Crystal record: HfVSi2 (Pmmm)

HfVSi2 was built from TiVSi2 (Pmm2; itself made from TiSi by substitution) by replacing Ti by Hf.

Method
We optimised the atoms and lattice with plane-wave PBE, keeping the symmetry. For comparison we relaxed it with the machine-learned potential PET-MAD-S 1.6 and r2SCAN.

Computing times, on virtual CPUs of a shared Intel Xeon (Granite Rapids) server
Method | k-points | One run
PBE | 11×10×9 | 36 s on 1 CPU
r2SCAN | 11×10×9 | 63 s on 1 CPU
PET-MAD-S 1.6 | n/a | under 1 s on 1 CPU
One run is the wall time to compute the 4-atom cell from scratch, at fixed geometry with those k-points, plus any analysis of its bands, orbitals and charges, which differs between methods.

A machine-learned potential finds that this structure, once disturbed, distorts and gains at least 189 meV per atom. The density of states is a broadened average over interpolated bands, and can be 20% or more from the value at the Fermi level itself. The Fermi velocity is from interpolated bands, which at times puts it 10 to 20% too low.

Properties
Property | PBE | PET-MAD-S 1.6 | r2SCAN
Formation energy (eV/atom) | −0.306 | −0.287 | −0.305
Volume per atom (Å³) | 15.32 | 15.14 | 15.04
Bulk modulus (GPa) | 138 | 137 | 145
Density of states at E_F (states/eV per atom) | 0.73 | n/a | 0.65
Shear modulus (GPa) | 57 | 59 | 65
Debye temperature from elasticity (K) | 364 | 370 | 386
Highest phonon at Γ (cm⁻¹) | 382 | 396 | 395
Mean Fermi velocity (10⁵ m/s) | 3.8 | n/a | 4.2

It has no band gap in PBE, and the states at the Fermi level are mainly V d.

Stability
At 0 K, PBE finds it unstable, with imaginary vibration at the zone centre (down to 85i cm⁻¹).

Structure
The crystal is orthorhombic (Pmmm). Its primitive cell in POSCAR format:
HfVSi2
1.0
3.6015 0 0
0 3.8464 0
0 0 4.4245
Si Hf V
2 1 1
Direct
0 0.5 0.5508
0.5 0.5 0.0508
0 0 0.0508
0.5 0 0.5508